Relaxed structures: SrAg2As2

Films of SrAg2As2 with (100) faces were cut to different thicknesses. Each has the bulk's composition, and bare surfaces. Indices refer to the conventional cell of the ordered crystal (P4/nmm). The in-plane lattice was held at the bulk's, and all atoms relaxed.

SrAg2As2 (P4/nmm), relaxed in revPBE+D3(BJ) (CP2K):
{"group": "P4/nmm", "origin": 2, "cell": {"a": 4.333, "c": 11.318}, "sites": [["Ag", "2a", 0.25, 0.75, 0], ["Ag", "2c", 0.25, 0.25, 0.6373], ["As", "2b", 0.25, 0.75, 0.5], ["As", "2c", 0.25, 0.25, 0.8598], ["Sr", "2c", 0.25, 0.25, 0.2405]]}

The (100) surface of SrAg2As2 (P4/nmm), 4.4 Å film, relaxed in PBEsol (GPAW):
10
Lattice="4.3828 0 0 0 11.2007 0 0 0 15.1901" pbc="T T F"
As 2.191 5.581 6.137
Sr 0 3.326 6.577
Ag 0 6.75 6.569
As 0 9.377 6.818
Ag 2.191 10.671 7.002
Ag 0 0.53 8.188
As 2.191 1.824 8.372
Ag 2.191 4.451 8.621
Sr 2.191 7.875 8.613
As 0 5.619 9.053

The (100) surface of SrAg2As2 (P4/nmm), 4.4 Å film, relaxed in revPBE+D3(BJ) (CP2K):
10
Lattice="4.3328 0 0 0 11.3174 0 0 0 15.1901" pbc="T T F"
As 2.166 5.522 6.135
Ag 0 6.843 6.481
Sr 0 3.214 6.629
As 0 9.525 6.697
Ag 2.166 10.982 6.771
Ag 0 0.336 8.419
As 2.166 1.792 8.493
Sr 2.166 8.104 8.561
Ag 2.166 4.474 8.709
As 0 5.796 9.056

The (100) surface of SrAg2As2 (P4/nmm), 6.6 Å film, relaxed in PBEsol (GPAW):
15
Lattice="4.3828 0 0 0 11.2007 0 0 0 17.3803" pbc="T T F"
As 2.191 5.515 6.282
As 0 9.636 6.342
Ag 0 7.052 6.395
Sr 0 3.059 6.68
Ag 2.191 10.946 6.872
As 2.191 1.734 8.69
Ag 2.191 4.418 8.69
As 0 5.733 8.69
Sr 2.191 8.205 8.69
Ag 0 10.964 8.69
Ag 2.191 10.946 10.509
Sr 0 3.059 10.701
Ag 0 7.052 10.986
As 0 9.636 11.039
As 2.191 5.515 11.099

The (100) surface of SrAg2As2 (P4/nmm), 6.6 Å film, relaxed in revPBE+D3(BJ) (CP2K):
15
Lattice="4.3328 0 0 0 11.3174 0 0 0 17.3803" pbc="T T F"
As 0 9.787 6.214
As 2.166 5.534 6.274
Ag 0 7.191 6.333
Sr 0 2.987 6.656
Ag 2.166 11.153 6.829
As 2.166 1.793 8.69
Ag 2.166 4.455 8.69
As 0 5.828 8.69
Sr 2.166 8.31 8.69
Ag 0 10.859 8.69
Ag 2.166 11.153 10.552
Sr 0 2.987 10.725
Ag 0 7.191 11.047
As 2.166 5.534 11.107
As 0 9.787 11.167

The (100) surface of SrAg2As2 (P4/nmm), 8.8 Å film, relaxed in PBEsol (GPAW):
20
Lattice="4.3828 0 0 0 11.2007 0 0 0 19.5704" pbc="T T F"
As 2.191 5.528 6.337
Ag 0 7.039 6.384
As 0 9.625 6.429
Sr 0 2.936 6.677
Ag 2.191 10.949 6.781
As 2.191 1.619 8.604
As 0 5.637 8.635
Sr 2.191 8.286 8.61
Ag 2.191 4.207 8.669
Ag 0 11.119 8.721
Ag 2.191 0.082 10.849
As 2.191 5.564 10.936
Ag 0 6.994 10.902
Sr 0 2.914 10.96
As 0 9.582 10.966
Ag 0 0.252 12.79
Sr 2.191 8.265 12.894
As 2.191 1.575 13.141
Ag 2.191 4.162 13.187
As 0 5.673 13.234

The (100) surface of SrAg2As2 (P4/nmm), 8.8 Å film, relaxed in revPBE+D3(BJ) (CP2K):
20
Lattice="4.3328 0 0 0 11.3174 0 0 0 19.5704" pbc="T T F"
As 2.166 5.523 6.342
Ag 0 7.174 6.312
As 0 9.77 6.361
Sr 0 2.911 6.657
Ag 2.166 11.161 6.734
As 2.166 1.666 8.642
As 0 5.718 8.584
Sr 2.166 8.423 8.593
Ag 2.166 4.231 8.727
Ag 0 11.221 8.727
Ag 2.166 0.097 10.843
Ag 0 7.086 10.843
As 0 9.651 10.929
Sr 0 2.894 10.978
As 2.166 5.6 10.987
Ag 0 0.157 12.836
Sr 2.166 8.407 12.913
As 2.166 1.548 13.21
As 0 5.794 13.228
Ag 2.166 4.144 13.258

The (100) surface of SrAg2As2 (P4/nmm), 11.0 Å film, relaxed in PBEsol (GPAW):
25
Lattice="4.3828 0 0 0 11.2007 0 0 0 21.7605" pbc="T T F"
As 0 9.873 6.215
Ag 0 7.35 6.38
As 2.191 5.628 6.498
Sr 0 2.71 6.729
Ag 2.191 11.056 6.763
As 0 5.621 8.337
As 2.191 1.584 8.715
Ag 2.191 4.151 8.732
Sr 2.191 8.352 8.653
Ag 0 11.039 8.698
Sr 0 2.721 10.88
As 2.191 5.587 10.88
Ag 0 6.985 10.88
As 0 9.543 10.88
Ag 2.191 11.108 10.88
As 2.191 1.584 13.045
Ag 2.191 4.151 13.028
Sr 2.191 8.352 13.108
Ag 0 11.039 13.063
As 0 5.621 13.424
Sr 0 2.71 15.031
Ag 2.191 11.056 14.998
As 2.191 5.628 15.262
Ag 0 7.35 15.38
As 0 9.873 15.545

The (100) surface of SrAg2As2 (P4/nmm), 11.0 Å film, relaxed in revPBE+D3(BJ) (CP2K):
25
Lattice="4.3328 0 0 0 11.3174 0 0 0 21.7605" pbc="T T F"
As 0 9.95 6.178
Ag 0 7.407 6.317
As 2.166 5.601 6.487
Sr 0 2.777 6.707
Ag 2.166 11.213 6.737
As 0 5.686 8.351
Sr 2.166 8.461 8.635
As 2.166 1.619 8.724
Ag 0 11.148 8.705
Ag 2.166 4.176 8.801
Sr 0 2.725 10.88
As 2.166 5.691 10.88
Ag 0 7.1 10.88
As 0 9.632 10.88
Ag 2.166 11.231 10.88
As 2.166 1.619 13.036
Ag 2.166 4.176 12.959
Sr 2.166 8.461 13.125
Ag 0 11.148 13.055
As 0 5.686 13.409
Ag 2.166 11.213 15.024
Sr 0 2.777 15.053
As 2.166 5.601 15.273
Ag 0 7.407 15.443
As 0 9.95 15.583
